Relaxed structures: SrPt5

In SrPt5, every Pt atom was replaced by Ir or Au. Each began in the structure of SrPt5, and the atoms and the lattice relaxed within its symmetry.

SrPt5 (P6/mmm), relaxed in BEEF-vdW (VASP):
{"group": "P6/mmm", "cell": {"a": 5.513, "c": 4.445}, "sites": [["Pt", "2c", "1/3", "2/3", 0], ["Pt", "3g", 0, 0.5, 0.5], ["Sr", "1a", 0, 0, 0]]}

SrPt5 (P6/mmm), relaxed in LDA (VASP):
{"group": "P6/mmm", "cell": {"a": 5.373, "c": 4.326}, "sites": [["Pt", "2c", "1/3", "2/3", 0], ["Pt", "3g", 0, 0.5, 0.5], ["Sr", "1a", 0, 0, 0]]}

SrPt5 (P6/mmm), relaxed in SCAN (VASP):
{"group": "P6/mmm", "cell": {"a": 5.414, "c": 4.262}, "sites": [["Pt", "2c", "1/3", "2/3", 0], ["Pt", "3g", 0, 0.5, 0.5], ["Sr", "1a", 0, 0, 0]]}

SrPt5 (P6/mmm), relaxed in HSE12 (our DFT code):
{"group": "P6/mmm", "cell": {"a": 5.422, "c": 4.361}, "sites": [["Pt", "2c", "1/3", "2/3", 0], ["Pt", "3g", 0, 0.5, 0.5], ["Sr", "1a", 0, 0, 0]]}

SrIr5 (P6/mmm), unstable to distortion according to a learned potential, relaxed in PBEsol (our DFT code):
{"group": "P6/mmm", "cell": {"a": 5.341, "c": 4.251}, "sites": [["Ir", "2c", "1/3", "2/3", 0], ["Ir", "3g", 0, 0.5, 0.5], ["Sr", "1a", 0, 0, 0]]}

SrIr5 (P6/mmm), unstable to distortion according to a learned potential, relaxed in BEEF-vdW (VASP):
{"group": "P6/mmm", "cell": {"a": 5.433, "c": 4.317}, "sites": [["Ir", "2c", "1/3", "2/3", 0], ["Ir", "3g", 0, 0.5, 0.5], ["Sr", "1a", 0, 0, 0]]}

SrIr5 (P6/mmm), unstable to distortion according to a learned potential, relaxed in LDA (VASP):
{"group": "P6/mmm", "cell": {"a": 5.322, "c": 4.243}, "sites": [["Ir", "2c", "1/3", "2/3", 0], ["Ir", "3g", 0, 0.5, 0.5], ["Sr", "1a", 0, 0, 0]]}

SrIr5 (P6/mmm), unstable to distortion according to a learned potential, relaxed in SCAN (VASP):
{"group": "P6/mmm", "cell": {"a": 5.339, "c": 4.159}, "sites": [["Ir", "2c", "1/3", "2/3", 0], ["Ir", "3g", 0, 0.5, 0.5], ["Sr", "1a", 0, 0, 0]]}

SrIr5 (P6/mmm), unstable to distortion according to a learned potential, relaxed in HSE06 (our DFT code):
{"group": "P6/mmm", "cell": {"a": 5.354, "c": 4.247}, "sites": [["Ir", "2c", "1/3", "2/3", 0], ["Ir", "3g", 0, 0.5, 0.5], ["Sr", "1a", 0, 0, 0]]}

SrIr5 (P6/mmm), unstable to distortion according to a learned potential, relaxed in HSE12 (our DFT code):
{"group": "P6/mmm", "cell": {"a": 5.344, "c": 4.246}, "sites": [["Ir", "2c", "1/3", "2/3", 0], ["Ir", "3g", 0, 0.5, 0.5], ["Sr", "1a", 0, 0, 0]]}

SrAu5 (P6/mmm), relaxed in BEEF-vdW (VASP):
{"group": "P6/mmm", "cell": {"a": 5.744, "c": 4.774}, "sites": [["Au", "2c", "1/3", "2/3", 0], ["Au", "3g", 0, 0.5, 0.5], ["Sr", "1a", 0, 0, 0]]}

SrAu5 (P6/mmm), relaxed in SCAN (VASP):
{"group": "P6/mmm", "cell": {"a": 5.655, "c": 4.498}, "sites": [["Au", "2c", "1/3", "2/3", 0], ["Au", "3g", 0, 0.5, 0.5], ["Sr", "1a", 0, 0, 0]]}

SrAu5 (P6/mmm), relaxed in HSE06 (our DFT code):
{"group": "P6/mmm", "cell": {"a": 5.659, "c": 4.648}, "sites": [["Au", "2c", "1/3", "2/3", 0], ["Au", "3g", 0, 0.5, 0.5], ["Sr", "1a", 0, 0, 0]]}

SrAu5 (P6/mmm), relaxed in HSE12 (our DFT code):
{"group": "P6/mmm", "cell": {"a": 5.656, "c": 4.654}, "sites": [["Au", "2c", "1/3", "2/3", 0], ["Au", "3g", 0, 0.5, 0.5], ["Sr", "1a", 0, 0, 0]]}

SrAu5 (P6/mmm), held on the lattice of SrPt5, relaxed in r2SCAN (our DFT code):
{"group": "P6/mmm", "cell": {"a": 5.449, "c": 4.359}, "sites": [["Au", "2c", "1/3", "2/3", 0], ["Au", "3g", 0, 0.5, 0.5], ["Sr", "1a", 0, 0, 0]]}

SrAu5 (P6/mmm), held on the lattice of SrPt5, relaxed in PBEsol (our DFT code):
{"group": "P6/mmm", "cell": {"a": 5.404, "c": 4.344}, "sites": [["Au", "2c", "1/3", "2/3", 0], ["Au", "3g", 0, 0.5, 0.5], ["Sr", "1a", 0, 0, 0]]}

SrAu5 (P6/mmm), held on the lattice of SrPt5, relaxed in BEEF-vdW (VASP):
{"group": "P6/mmm", "cell": {"a": 5.513, "c": 4.445}, "sites": [["Au", "2c", "1/3", "2/3", 0], ["Au", "3g", 0, 0.5, 0.5], ["Sr", "1a", 0, 0, 0]]}

SrAu5 (P6/mmm), held on the lattice of SrPt5, relaxed in LDA (VASP):
{"group": "P6/mmm", "cell": {"a": 5.373, "c": 4.326}, "sites": [["Au", "2c", "1/3", "2/3", 0], ["Au", "3g", 0, 0.5, 0.5], ["Sr", "1a", 0, 0, 0]]}

SrAu5 (P6/mmm), held on the lattice of SrPt5, relaxed in SCAN (VASP):
{"group": "P6/mmm", "cell": {"a": 5.414, "c": 4.262}, "sites": [["Au", "2c", "1/3", "2/3", 0], ["Au", "3g", 0, 0.5, 0.5], ["Sr", "1a", 0, 0, 0]]}

SrAu5 (P6/mmm), held on the lattice of SrPt5, relaxed in HSE06 (our DFT code):
{"group": "P6/mmm", "cell": {"a": 5.43, "c": 4.362}, "sites": [["Au", "2c", "1/3", "2/3", 0], ["Au", "3g", 0, 0.5, 0.5], ["Sr", "1a", 0, 0, 0]]}

SrAu5 (P6/mmm), held on the lattice of SrPt5, relaxed in HSE12 (our DFT code):
{"group": "P6/mmm", "cell": {"a": 5.422, "c": 4.361}, "sites": [["Au", "2c", "1/3", "2/3", 0], ["Au", "3g", 0, 0.5, 0.5], ["Sr", "1a", 0, 0, 0]]}
